Relaxed structures: SrLaAuIn

In SrLaAuIn, every Au atom was replaced by Cu, Pd or Cd. Each began in the structure of SrLaAuIn, and the atoms and the lattice relaxed within its symmetry.

SrLaAuIn (F-43m), relaxed in r2SCAN-L (VASP):
{"group": "F-43m", "cell": {"a": 7.816}, "sites": [["Au", "4c", 0.25, 0.25, 0.25], ["In", "4d", 0.25, 0.25, 0.75], ["La", "4b", 0, 0, 0.5], ["Sr", "4a", 0, 0, 0]]}

SrLaAuIn (F-43m), relaxed in vdW-DF (SIESTA):
{"group": "F-43m", "cell": {"a": 7.931}, "sites": [["Au", "4c", 0.25, 0.25, 0.25], ["In", "4d", 0.25, 0.25, 0.75], ["La", "4b", 0, 0, 0.5], ["Sr", "4a", 0, 0, 0]]}

SrLaCuIn (F-43m), relaxed in PBEsol (our DFT code):
{"group": "F-43m", "cell": {"a": 7.624}, "sites": [["Cu", "4c", 0.25, 0.25, 0.25], ["In", "4d", 0.25, 0.25, 0.75], ["La", "4b", 0, 0, 0.5], ["Sr", "4a", 0, 0, 0]]}

SrLaCuIn (F-43m), relaxed in r2SCAN+SOC (our DFT code):
{"group": "F-43m", "cell": {"a": 7.745}, "sites": [["Cu", "4c", 0.25, 0.25, 0.25], ["In", "4d", 0.25, 0.25, 0.75], ["La", "4b", 0, 0, 0.5], ["Sr", "4a", 0, 0, 0]]}

SrLaCuIn (F-43m), relaxed in r2SCAN-L (VASP):
{"group": "F-43m", "cell": {"a": 7.761}, "sites": [["Cu", "4c", 0.25, 0.25, 0.25], ["In", "4d", 0.25, 0.25, 0.75], ["La", "4b", 0, 0, 0.5], ["Sr", "4a", 0, 0, 0]]}

SrLaCuIn (F-43m), relaxed in vdW-DF (SIESTA):
{"group": "F-43m", "cell": {"a": 7.882}, "sites": [["Cu", "4c", 0.25, 0.25, 0.25], ["In", "4d", 0.25, 0.25, 0.75], ["La", "4b", 0, 0, 0.5], ["Sr", "4a", 0, 0, 0]]}

SrLaPdIn (F-43m), unstable to distortion according to a learned potential, relaxed in PBEsol (our DFT code):
{"group": "F-43m", "cell": {"a": 7.578}, "sites": [["In", "4d", 0.25, 0.25, 0.75], ["La", "4b", 0, 0, 0.5], ["Pd", "4c", 0.25, 0.25, 0.25], ["Sr", "4a", 0, 0, 0]]}

SrLaPdIn (F-43m), unstable to distortion according to a learned potential, relaxed in r2SCAN+SOC (our DFT code):
{"group": "F-43m", "cell": {"a": 7.694}, "sites": [["In", "4d", 0.25, 0.25, 0.75], ["La", "4b", 0, 0, 0.5], ["Pd", "4c", 0.25, 0.25, 0.25], ["Sr", "4a", 0, 0, 0]]}

SrLaPdIn (F-43m), unstable to distortion according to a learned potential, relaxed in r2SCAN-L (VASP):
{"group": "F-43m", "cell": {"a": 7.719}, "sites": [["In", "4d", 0.25, 0.25, 0.75], ["La", "4b", 0, 0, 0.5], ["Pd", "4c", 0.25, 0.25, 0.25], ["Sr", "4a", 0, 0, 0]]}

SrLaPdIn (F-43m), unstable to distortion according to a learned potential, relaxed in vdW-DF (SIESTA):
{"group": "F-43m", "cell": {"a": 7.838}, "sites": [["In", "4d", 0.25, 0.25, 0.75], ["La", "4b", 0, 0, 0.5], ["Pd", "4c", 0.25, 0.25, 0.25], ["Sr", "4a", 0, 0, 0]]}

SrLaCdIn (F-43m), relaxed in PBEsol (our DFT code):
{"group": "F-43m", "cell": {"a": 7.866}, "sites": [["Cd", "4c", 0.25, 0.25, 0.25], ["In", "4d", 0.25, 0.25, 0.75], ["La", "4b", 0, 0, 0.5], ["Sr", "4a", 0, 0, 0]]}

SrLaCdIn (F-43m), relaxed in r2SCAN+SOC (our DFT code):
{"group": "F-43m", "cell": {"a": 7.981}, "sites": [["Cd", "4c", 0.25, 0.25, 0.25], ["In", "4d", 0.25, 0.25, 0.75], ["La", "4b", 0, 0, 0.5], ["Sr", "4a", 0, 0, 0]]}

SrLaCdIn (F-43m), relaxed in r2SCAN-L (VASP):
{"group": "F-43m", "cell": {"a": 7.992}, "sites": [["Cd", "4c", 0.25, 0.25, 0.25], ["In", "4d", 0.25, 0.25, 0.75], ["La", "4b", 0, 0, 0.5], ["Sr", "4a", 0, 0, 0]]}

SrLaCdIn (F-43m), relaxed in vdW-DF (SIESTA):
{"group": "F-43m", "cell": {"a": 8.121}, "sites": [["Cd", "4c", 0.25, 0.25, 0.25], ["In", "4d", 0.25, 0.25, 0.75], ["La", "4b", 0, 0, 0.5], ["Sr", "4a", 0, 0, 0]]}

SrLaCuIn (F-43m), held on the lattice of SrLaAuIn, relaxed in r2SCAN (our DFT code):
{"group": "F-43m", "cell": {"a": 7.794}, "sites": [["Cu", "4c", 0.25, 0.25, 0.25], ["In", "4d", 0.25, 0.25, 0.75], ["La", "4b", 0, 0, 0.5], ["Sr", "4a", 0, 0, 0]]}

SrLaCuIn (F-43m), held on the lattice of SrLaAuIn, relaxed in PBEsol (our DFT code):
{"group": "F-43m", "cell": {"a": 7.678}, "sites": [["Cu", "4c", 0.25, 0.25, 0.25], ["In", "4d", 0.25, 0.25, 0.75], ["La", "4b", 0, 0, 0.5], ["Sr", "4a", 0, 0, 0]]}

SrLaCuIn (F-43m), held on the lattice of SrLaAuIn, relaxed in r2SCAN+SOC (our DFT code):
{"group": "F-43m", "cell": {"a": 7.781}, "sites": [["Cu", "4c", 0.25, 0.25, 0.25], ["In", "4d", 0.25, 0.25, 0.75], ["La", "4b", 0, 0, 0.5], ["Sr", "4a", 0, 0, 0]]}

SrLaCuIn (F-43m), held on the lattice of SrLaAuIn, relaxed in vdW-DF (SIESTA):
{"group": "F-43m", "cell": {"a": 7.931}, "sites": [["Cu", "4c", 0.25, 0.25, 0.25], ["In", "4d", 0.25, 0.25, 0.75], ["La", "4b", 0, 0, 0.5], ["Sr", "4a", 0, 0, 0]]}
